Computed properties of Hg2Pb3SSe4 (R3m)

Hg2Pb3SSe4 was modelled from Hg2Zn3SSe4 (R3m; itself made from Zn5SSe4 by substitution) by replacing Zn by Pb.

Method
VASP relaxed the cell in HSE06, with PBE PAW potentials (S, Se, Hg, Pb_d), a 450 eV cutoff, Gaussian smearing of 0.02 eV, 25% exact exchange screened at 0.2 1/Å, and energies, forces and stresses corrected to twice the k-points along each axis by r2SCAN's change. A copy was also relaxed with r2SCAN (VASP).

Computing times, on virtual CPUs of a shared Intel Xeon server
Method | k-points | One run
HSE06 (VASP) | 3×3×3 | 5.9 min on 16 CPUs
r2SCAN (VASP) | 6×6×6 | 6 min on 8 CPUs
SCAN+rVV10 (VASP) | 6×6×6 | 7.6 min on 6 CPUs
r2SCANh (VASP) | 4×4×4 | 12 min on 16 CPUs
One run is the wall time to compute the 10-atom cell from scratch, at fixed geometry with those k-points, plus any analysis of its bands, orbitals and charges, which differs between methods. Semilocal runs correct the energies, forces and stresses of HSE06 (VASP) for a coarse k-mesh, and a single run's time leaves them out.

An atom moved by 1.0 Å as the cell relaxed, so its bonds may not be those that it was built with. A machine-learned potential finds that this structure, once disturbed, distorts and gains at least 82 meV per atom. Spin-orbit coupling is left out of the properties listed below, though the crystal holds Hg and Pb. The formation energy's elemental references include the S8 molecule. The HSE06 k-mesh is coarse, which can put its gap about 0.1 eV off.

Properties
Property | HSE06 | r2SCAN
Band gap (eV) | 0.71 | 0.31
Formation energy (eV/atom) | −0.344 | −0.352
Volume per atom (Å³) | 34.21 | 34.08
Harmonic-mean electron mass (m_e) | n/a | 0.114

PBEsol in the program VASP disagrees on the band gap, giving 0.03 eV.

Stability
At 0 K, the machine-learned potential PET-MAD-S 1.6 finds a vibration that is very soft or unstable.

Structure
The crystal is trigonal (R3m). Its primitive cell in JSON:
{"lattice_angstrom": [[-2.1547, 3.7321, 0.0], [2.1547, 3.7321, 0.0], [-2.1547, -1.244, -21.2702]], "species": ["S", "Pb", "Pb", "Pb", "Se", "Se", "Se", "Se", "Hg", "Hg"], "fractional": [[0.9394, 0.1212, 0.1818], [0.9905, 0.0191, 0.0286], [0.806, 0.3881, 0.5821], [0.3981, 0.2037, 0.8056], [0.5517, 0.8965, 0.3448], [0.1614, 0.6771, 0.5157], [0.754, 0.492, 0.738], [0.3465, 0.3071, 0.9606], [0.5962, 0.8076, 0.2114], [0.2062, 0.5877, 0.3815]]}